Tetragonal Ta2FeIr2NiZn2 from first principles

The starting structure is a calculated one from the Open Quantum Materials Database.

The geometry is from PBEsol (VASP, 500 eV cutoff) under symmetry constraints. Values from the machine-learned potential PET-OMat-S follow a separate relaxation.

Computing times, on virtual CPUs of a shared Intel Xeon server
Method | k-points | One run
PBEsol (VASP) | 9×9×5 | not given
r2SCAN (GPAW) | 9×9×5 | 8 min on 8 CPUs
PET-OMat-S | n/a | under 1 s on 1 CPU
PBEsol+DMFT (w2dynamics) | 10×10×6 | not given
One run is the wall time to compute the 8-atom cell from scratch, at fixed geometry with those k-points, plus any analysis of its bands, orbitals and charges, which differs between methods. DMFT's k-points and times are for primitive cells, which can have fewer atoms, and one run covers its bands and all the iterations of its loop.

The properties listed below are for a state with no moment on Fe or Ni. The density of states is a broadened average over interpolated bands, and can be 20% or more from the value at the Fermi level itself.

The crystal is tetragonal, P-4m2 (No. 115), with a = 4.012 Å, c = 6.836 Å. Its sites are Fe 1a (0, 0, 0); Ni 1c (1/2, 1/2, 1/2); Zn 2g (1/2, 0, 0.249); Ta 2g (0, 1/2, 0.242); Ir 1b (1/2, 1/2, 0), 1d (0, 0, 1/2).

Property | PBEsol | PET-OMat-S
Formation energy (eV/atom) | −0.377 | −0.373
Volume per atom (Å³) | 13.76 | 14.24
Bulk modulus (GPa) | n/a | 216
Density of states at E_F (states/eV per atom) | 0.46 | n/a

It has no band gap in PBEsol. SCAN+rVV10 in the program VASP has no result, as it relaxes the crystal to another structure. MS0 in the program VASP has no result, as it relaxes the crystal to another structure. Dynamical mean-field theory (PBEsol+DMFT in w2dynamics; U = 6.6 eV and J = 0.82 eV on Fe d; U = 8.5 eV and J = 0.93 eV on Ni d) describes the paramagnet at 600 K. Such results depend on U and J. The paramagnet is a Fermi liquid. It has a mass enhancement of 1.3 and no large unscreened d moment.

At 0 K, PET-OMat-S finds no imaginary vibration in a supercell of 64 atoms.